Relaxed structures: ScIrGa2

Hydrostatic pressure was applied to ScIrGa2. The atoms and the lattice relaxed at each pressure.

ScIrGa2 (Cmcm), relaxed in r2SCAN-L (VASP):
{"group": "Cmcm", "cell": {"a": 4.221, "b": 9.689, "c": 6.568}, "sites": [["Ga", "8f", 0, 0.3693, 0.5499], ["Ir", "4c", 0, 0.2025, 0.25], ["Sc", "4c", 0, 0.0839, 0.75]]}

ScIrGa2 (Cmcm), relaxed in r2SCAN+SOC (our DFT code):
{"group": "Cmcm", "cell": {"a": 4.192, "b": 9.641, "c": 6.613}, "sites": [["Ga", "8f", 0, 0.367, 0.5504], ["Ir", "4c", 0, 0.2035, 0.25], ["Sc", "4c", 0, 0.0826, 0.75]]}

ScIrGa2 (Cmcm), relaxed in HISS (our DFT code):
{"group": "Cmcm", "cell": {"a": 4.173, "b": 9.568, "c": 6.67}, "sites": [["Ga", "8f", 0, 0.3642, 0.551], ["Ir", "4c", 0, 0.2047, 0.25], ["Sc", "4c", 0, 0.0801, 0.75]]}

ScIrGa2 (Cmcm), at 1.5 GPa, relaxed in r2SCAN (our DFT code):
{"group": "Cmcm", "cell": {"a": 4.193, "b": 9.611, "c": 6.558}, "sites": [["Ga", "8f", 0, 0.3678, 0.5504], ["Ir", "4c", 0, 0.2027, 0.25], ["Sc", "4c", 0, 0.0833, 0.75]]}

ScIrGa2 (Cmcm), at 1.5 GPa, relaxed in PBEsol (our DFT code):
{"group": "Cmcm", "cell": {"a": 4.183, "b": 9.575, "c": 6.487}, "sites": [["Ga", "8f", 0, 0.3691, 0.5496], ["Ir", "4c", 0, 0.2016, 0.25], ["Sc", "4c", 0, 0.0843, 0.75]]}

ScIrGa2 (Cmcm), at 1.5 GPa, relaxed in r2SCAN+SOC (our DFT code):
{"group": "Cmcm", "cell": {"a": 4.188, "b": 9.613, "c": 6.562}, "sites": [["Ga", "8f", 0, 0.3678, 0.5503], ["Ir", "4c", 0, 0.2028, 0.25], ["Sc", "4c", 0, 0.0833, 0.75]]}

ScIrGa2 (Cmcm), at 1.5 GPa, relaxed in HISS (our DFT code):
{"group": "Cmcm", "cell": {"a": 4.184, "b": 9.542, "c": 6.588}, "sites": [["Ga", "8f", 0, 0.3654, 0.5512], ["Ir", "4c", 0, 0.2031, 0.25], ["Sc", "4c", 0, 0.0814, 0.75]]}

ScIrGa2 (Cmcm), at 1.5 GPa, relaxed in HSE06 (our DFT code):
{"group": "Cmcm", "cell": {"a": 4.167, "b": 9.564, "c": 6.681}, "sites": [["Ga", "8f", 0, 0.3651, 0.5504], ["Ir", "4c", 0, 0.2049, 0.25], ["Sc", "4c", 0, 0.0803, 0.75]]}

ScIrGa2 (Cmcm), at 3 GPa, relaxed in r2SCAN (our DFT code):
{"group": "Cmcm", "cell": {"a": 4.189, "b": 9.586, "c": 6.511}, "sites": [["Ga", "8f", 0, 0.3686, 0.5503], ["Ir", "4c", 0, 0.2021, 0.25], ["Sc", "4c", 0, 0.0839, 0.75]]}

ScIrGa2 (Cmcm), at 3 GPa, relaxed in PBEsol (our DFT code):
{"group": "Cmcm", "cell": {"a": 4.179, "b": 9.553, "c": 6.438}, "sites": [["Ga", "8f", 0, 0.3698, 0.5494], ["Ir", "4c", 0, 0.2009, 0.25], ["Sc", "4c", 0, 0.0849, 0.75]]}

ScIrGa2 (Cmcm), at 3 GPa, relaxed in r2SCAN+SOC (our DFT code):
{"group": "Cmcm", "cell": {"a": 4.184, "b": 9.586, "c": 6.515}, "sites": [["Ga", "8f", 0, 0.3686, 0.5502], ["Ir", "4c", 0, 0.2022, 0.25], ["Sc", "4c", 0, 0.0839, 0.75]]}

ScIrGa2 (Cmcm), at 3 GPa, relaxed in HISS (our DFT code):
{"group": "Cmcm", "cell": {"a": 4.184, "b": 9.517, "c": 6.535}, "sites": [["Ga", "8f", 0, 0.3663, 0.5511], ["Ir", "4c", 0, 0.2023, 0.25], ["Sc", "4c", 0, 0.0823, 0.75]]}

ScIrGa2 (Cmcm), at 3 GPa, relaxed in HSE06 (our DFT code):
{"group": "Cmcm", "cell": {"a": 4.176, "b": 9.539, "c": 6.607}, "sites": [["Ga", "8f", 0, 0.3661, 0.5504], ["Ir", "4c", 0, 0.2034, 0.25], ["Sc", "4c", 0, 0.0814, 0.75]]}

ScIrGa2 (Cmcm), at 4.5 GPa, relaxed in r2SCAN (our DFT code):
{"group": "Cmcm", "cell": {"a": 4.184, "b": 9.563, "c": 6.466}, "sites": [["Ga", "8f", 0, 0.3692, 0.5502], ["Ir", "4c", 0, 0.2015, 0.25], ["Sc", "4c", 0, 0.0845, 0.75]]}

ScIrGa2 (Cmcm), at 4.5 GPa, relaxed in PBEsol (our DFT code):
{"group": "Cmcm", "cell": {"a": 4.175, "b": 9.532, "c": 6.393}, "sites": [["Ga", "8f", 0, 0.3704, 0.5492], ["Ir", "4c", 0, 0.2003, 0.25], ["Sc", "4c", 0, 0.0854, 0.75]]}

ScIrGa2 (Cmcm), at 4.5 GPa, relaxed in r2SCAN+SOC (our DFT code):
{"group": "Cmcm", "cell": {"a": 4.179, "b": 9.562, "c": 6.471}, "sites": [["Ga", "8f", 0, 0.3692, 0.5501], ["Ir", "4c", 0, 0.2016, 0.25], ["Sc", "4c", 0, 0.0845, 0.75]]}

ScIrGa2 (Cmcm), at 4.5 GPa, relaxed in HISS (our DFT code):
{"group": "Cmcm", "cell": {"a": 4.181, "b": 9.495, "c": 6.488}, "sites": [["Ga", "8f", 0, 0.3671, 0.5511], ["Ir", "4c", 0, 0.2016, 0.25], ["Sc", "4c", 0, 0.0831, 0.75]]}

ScIrGa2 (Cmcm), at 4.5 GPa, relaxed in HSE06 (our DFT code):
{"group": "Cmcm", "cell": {"a": 4.18, "b": 9.515, "c": 6.544}, "sites": [["Ga", "8f", 0, 0.367, 0.5504], ["Ir", "4c", 0, 0.2022, 0.25], ["Sc", "4c", 0, 0.0824, 0.75]]}

ScIrGa2 (Cmcm), at 6 GPa, relaxed in r2SCAN (our DFT code):
{"group": "Cmcm", "cell": {"a": 4.18, "b": 9.541, "c": 6.423}, "sites": [["Ga", "8f", 0, 0.3698, 0.55], ["Ir", "4c", 0, 0.2009, 0.25], ["Sc", "4c", 0, 0.085, 0.75]]}

ScIrGa2 (Cmcm), at 6 GPa, relaxed in PBEsol (our DFT code):
{"group": "Cmcm", "cell": {"a": 4.17, "b": 9.512, "c": 6.35}, "sites": [["Ga", "8f", 0, 0.3709, 0.549], ["Ir", "4c", 0, 0.1997, 0.25], ["Sc", "4c", 0, 0.0859, 0.75]]}

ScIrGa2 (Cmcm), at 6 GPa, relaxed in r2SCAN-L (VASP):
{"group": "Cmcm", "cell": {"a": 4.201, "b": 9.589, "c": 6.373}, "sites": [["Ga", "8f", 0, 0.3724, 0.5495], ["Ir", "4c", 0, 0.2002, 0.25], ["Sc", "4c", 0, 0.0865, 0.75]]}

ScIrGa2 (Cmcm), at 6 GPa, relaxed in r2SCAN+SOC (our DFT code):
{"group": "Cmcm", "cell": {"a": 4.175, "b": 9.538, "c": 6.43}, "sites": [["Ga", "8f", 0, 0.3698, 0.5499], ["Ir", "4c", 0, 0.201, 0.25], ["Sc", "4c", 0, 0.085, 0.75]]}

ScIrGa2 (Cmcm), at 6 GPa, relaxed in HISS (our DFT code):
{"group": "Cmcm", "cell": {"a": 4.178, "b": 9.476, "c": 6.443}, "sites": [["Ga", "8f", 0, 0.3678, 0.551], ["Ir", "4c", 0, 0.201, 0.25], ["Sc", "4c", 0, 0.0838, 0.75]]}

ScIrGa2 (Cmcm), at 6 GPa, relaxed in HSE06 (our DFT code):
{"group": "Cmcm", "cell": {"a": 4.181, "b": 9.494, "c": 6.49}, "sites": [["Ga", "8f", 0, 0.3677, 0.5503], ["Ir", "4c", 0, 0.2013, 0.25], ["Sc", "4c", 0, 0.0833, 0.75]]}
